Relaxed structures: TaWMo2S8

Biaxial strain was applied to TaWMo2S8 in the (010) plane. Positive strain is tensile. Indices refer to the conventional cell of the ordered crystal (Imm2). On the hexagonal axes of the simpler crystal in which Ta and W aren't told apart, (010) is of the type {0001}. The atoms and the rest of the lattice relaxed, so that the only stress is the imposed one.

TaWMo2S8 (Imm2), relaxed in PBE+D3(BJ):
{"group": "Imm2", "cell": {"a": 3.191, "b": 23.967, "c": 5.534}, "sites": [["Mo", "4d", 0, 0.25, 0.3334], ["S", "4d", 0, 0.0663, 0.337], ["S", "4d", 0, 0.1854, 0.6666], ["S", "4d", 0, 0.3146, 0.6668], ["S", "4d", 0, 0.4348, 0.3293], ["Ta", "2b", 0, 0.5, 0.6695], ["W", "2a", 0, 0, 0.6645]]}

TaWMo2S8 (Imm2), +1.2% biaxial strain in the (010) plane, relaxed in r2SCAN+D3(BJ):
{"group": "Imm2", "cell": {"a": 3.249, "b": 24.399, "c": 5.633}, "sites": [["Mo", "4d", 0, 0.25, 0.6669], ["S", "4d", 0, 0.064, 0.6627], ["S", "4d", 0, 0.1874, 0.3337], ["S", "4d", 0, 0.3125, 0.3335], ["S", "4d", 0, 0.4372, 0.6706], ["Ta", "2b", 0, 0.5, 0.329], ["W", "2a", 0, 0, 0.3361]]}

TaWMo2S8 (Imm2), +1.2% biaxial strain in the (010) plane, relaxed in PBE+D3(BJ):
{"group": "Imm2", "cell": {"a": 3.23, "b": 23.897, "c": 5.601}, "sites": [["Mo", "4d", 0, 0.25, 0.6669], ["S", "4d", 0, 0.0659, 0.6625], ["S", "4d", 0, 0.1857, 0.3337], ["S", "4d", 0, 0.3143, 0.3335], ["S", "4d", 0, 0.4352, 0.6707], ["Ta", "2b", 0, 0.5, 0.3302], ["W", "2a", 0, 0, 0.3353]]}

TaWMo2S8 (Imm2), +2.4% biaxial strain in the (010) plane, relaxed in r2SCAN+D3(BJ):
{"group": "Imm2", "cell": {"a": 3.287, "b": 24.315, "c": 5.7}, "sites": [["Mo", "4d", 0, 0.25, 0.333], ["S", "4d", 0, 0.0636, 0.3376], ["S", "4d", 0, 0.1877, 0.6663], ["S", "4d", 0, 0.3123, 0.6663], ["S", "4d", 0, 0.4376, 0.3292], ["Ta", "2b", 0, 0.5, 0.671], ["W", "2a", 0, 0, 0.6641]]}

TaWMo2S8 (Imm2), +2.4% biaxial strain in the (010) plane, relaxed in PBE+D3(BJ):
{"group": "Imm2", "cell": {"a": 3.268, "b": 23.825, "c": 5.667}, "sites": [["Mo", "4d", 0, 0.25, 0.667], ["S", "4d", 0, 0.0655, 0.6622], ["S", "4d", 0, 0.186, 0.3338], ["S", "4d", 0, 0.314, 0.3336], ["S", "4d", 0, 0.4356, 0.6708], ["Ta", "2b", 0, 0.5, 0.3301], ["W", "2a", 0, 0, 0.3353]]}

TaWMo2S8 (Imm2), +3.6% biaxial strain in the (010) plane, relaxed in r2SCAN+D3(BJ):
{"group": "Imm2", "cell": {"a": 3.326, "b": 24.232, "c": 5.767}, "sites": [["Mo", "4d", 0, 0.25, 0.667], ["S", "4d", 0, 0.0633, 0.6621], ["S", "4d", 0, 0.1879, 0.3337], ["S", "4d", 0, 0.3121, 0.3337], ["S", "4d", 0, 0.4379, 0.671], ["Ta", "2b", 0, 0.5, 0.3291], ["W", "2a", 0, 0, 0.3358]]}

TaWMo2S8 (Imm2), +3.6% biaxial strain in the (010) plane, relaxed in PBE+D3(BJ):
{"group": "Imm2", "cell": {"a": 3.306, "b": 23.755, "c": 5.734}, "sites": [["Mo", "4d", 0, 0.25, 0.667], ["S", "4d", 0, 0.0651, 0.6618], ["S", "4d", 0, 0.1863, 0.3338], ["S", "4d", 0, 0.3137, 0.3338], ["S", "4d", 0, 0.4359, 0.671], ["Ta", "2b", 0, 0.5, 0.33], ["W", "2a", 0, 0, 0.3352]]}

TaWMo2S8 (Imm2), +3.6% biaxial strain in the (010) plane, other dimensions held, relaxed in r2SCAN+D3(BJ):
{"group": "Imm2", "cell": {"a": 3.326, "b": 24.482, "c": 5.767}, "sites": [["Mo", "4d", 0, 0.25, 0.6671], ["S", "4d", 0, 0.0627, 0.6621], ["S", "4d", 0, 0.1885, 0.3338], ["S", "4d", 0, 0.3115, 0.3338], ["S", "4d", 0, 0.4384, 0.671], ["Ta", "2b", 0, 0.5, 0.3289], ["W", "2a", 0, 0, 0.3358]]}

TaWMo2S8 (Imm2), +3.6% biaxial strain in the (010) plane, other dimensions held, relaxed in PBE+D3(BJ):
{"group": "Imm2", "cell": {"a": 3.306, "b": 23.986, "c": 5.734}, "sites": [["Mo", "4d", 0, 0.25, 0.6671], ["S", "4d", 0, 0.0646, 0.6618], ["S", "4d", 0, 0.1868, 0.3338], ["S", "4d", 0, 0.3131, 0.3338], ["S", "4d", 0, 0.4365, 0.671], ["Ta", "2b", 0, 0.5, 0.3299], ["W", "2a", 0, 0, 0.3352]]}
